Computed properties of CaLaCu4Ge4 (C2/m)

The starting structure is that of LaCu2Ge2 (I4/mmm), with half of the La replaced by Ca in one ordered arrangement.

How was it computed?
PBE: plane-wave DFT, gave the structure
PET-OMAD-S: machine-learned potential, relaxed for itself

Computing times, on virtual CPUs of a shared Intel Xeon (Granite Rapids) server
Method | k-points | One run
PBE | 9×9×4 | 88 s on 2 CPUs
PET-OMAD-S | n/a | under 1 s on 1 CPU
One run is the wall time to compute the 10-atom cell from scratch, at fixed geometry with those k-points, plus any analysis of its bands, orbitals and charges, which differs between methods.

The density of states is a broadened average over interpolated bands, and can be 20% or more from the value at the Fermi level itself.

What does the calculation predict?
Property | Method and value
Formation energy (eV/atom) | PBE gives −0.467, PET-OMAD-S gives −0.502
Volume per atom (Å³) | PBE gives 18.14, PET-OMAD-S gives 17.25
Bulk modulus (GPa) | PET-OMAD-S gives 88
Density of states at E_F (states/eV per atom) | PBE gives 0.34
Highest phonon at Γ (cm⁻¹) | PBE gives 225, PET-OMAD-S gives 235

It has no band gap in PBE, and the states at the Fermi level are mainly Cu d and Ge p.

What is known of its stability?
At 0 K, PBE finds no imaginary vibration at the zone centre.

Where are the atoms?
The crystal is monoclinic, C2/m (No. 12), with a = 11.104 Å, b = 4.204 Å, c = 8.383 Å, β = 112.0°. Its sites are Ca 2c (0, 0, 1/2); Cu 4i (0.7496, 0, 0.128), 4i (0.2484, 0, 0.377); Ge 4i (0.6212, 0, 0.313), 4i (0.3744, 0, 0.189); La 2a (0, 0, 0).